Relaxed structures: YAgTeSe

In YAgTeSe, every Y atom was replaced by Sc, In or Lu. Each began in the structure of YAgTeSe, and the atoms and the lattice relaxed within its symmetry.

YAgTeSe (P2/m), relaxed in SCAN+rVV10 (VASP):
{"group": "P2/m", "cell": {"a": 6.856, "b": 4.228, "c": 7.253, "beta": 92.58}, "sites": [["Ag", "1a", 0, 0, 0], ["Ag", "1f", 0, 0.5, 0.5], ["Se", "2m", 0.2773, 0, 0.3236], ["Te", "2n", 0.2236, 0.5, 0.8258], ["Y", "1d", 0.5, 0, 0], ["Y", "1h", 0.5, 0.5, 0.5]]}

ScAgTeSe (P2/m), unstable to distortion according to a learned potential, relaxed in PBEsol (VASP):
{"group": "P2/m", "cell": {"a": 6.661, "b": 4.027, "c": 6.925, "beta": 91.37}, "sites": [["Ag", "1a", 0, 0, 0], ["Ag", "1f", 0, 0.5, 0.5], ["Sc", "1d", 0.5, 0, 0], ["Sc", "1h", 0.5, 0.5, 0.5], ["Se", "2m", 0.282, 0, 0.3289], ["Te", "2n", 0.2394, 0.5, 0.8295]]}

InAgTeSe (P2/m), unstable to distortion according to a learned potential, relaxed in PBEsol (VASP):
{"group": "P2/m", "cell": {"a": 6.885, "b": 4.04, "c": 7.041, "beta": 90.08}, "sites": [["Ag", "1a", 0, 0, 0], ["Ag", "1f", 0, 0.5, 0.5], ["In", "1d", 0.5, 0, 0], ["In", "1h", 0.5, 0.5, 0.5], ["Se", "2m", 0.2688, 0, 0.3326], ["Te", "2n", 0.2291, 0.5, 0.8291]]}

LuAgTeSe (P2/m), unstable to distortion according to a learned potential, relaxed in PBEsol (VASP):
{"group": "P2/m", "cell": {"a": 6.733, "b": 4.137, "c": 7.092, "beta": 91.87}, "sites": [["Ag", "1a", 0, 0, 0], ["Ag", "1f", 0, 0.5, 0.5], ["Lu", "1d", 0.5, 0, 0], ["Lu", "1h", 0.5, 0.5, 0.5], ["Se", "2m", 0.2756, 0, 0.3268], ["Te", "2n", 0.2297, 0.5, 0.8287]]}

LuAgTeSe (P2/m), unstable to distortion according to a learned potential, relaxed in SCAN+rVV10 (VASP):
{"group": "P2/m", "cell": {"a": 6.817, "b": 4.158, "c": 7.119, "beta": 92.36}, "sites": [["Ag", "1a", 0, 0, 0], ["Ag", "1f", 0, 0.5, 0.5], ["Lu", "1d", 0.5, 0, 0], ["Lu", "1h", 0.5, 0.5, 0.5], ["Se", "2m", 0.2822, 0, 0.3247], ["Te", "2n", 0.2317, 0.5, 0.8272]]}

InAgTeSe (P2/m), held on the lattice of YAgTeSe, relaxed in r2SCAN (VASP):
{"group": "P2/m", "cell": {"a": 6.958, "b": 4.263, "c": 7.274, "beta": 93.07}, "sites": [["Ag", "1a", 0, 0, 0], ["Ag", "1f", 0, 0.5, 0.5], ["In", "1d", 0.5, 0, 0], ["In", "1h", 0.5, 0.5, 0.5], ["Se", "2m", 0.2912, 0, 0.3171], ["Te", "2n", 0.2359, 0.5, 0.8251]]}

InAgTeSe (P2/m), held on the lattice of YAgTeSe, relaxed in PBEsol (VASP):
{"group": "P2/m", "cell": {"a": 6.769, "b": 4.19, "c": 7.179, "beta": 91.96}, "sites": [["Ag", "1a", 0, 0, 0], ["Ag", "1f", 0, 0.5, 0.5], ["In", "1d", 0.5, 0, 0], ["In", "1h", 0.5, 0.5, 0.5], ["Se", "2m", 0.2734, 0, 0.3264], ["Te", "2n", 0.2277, 0.5, 0.8289]]}
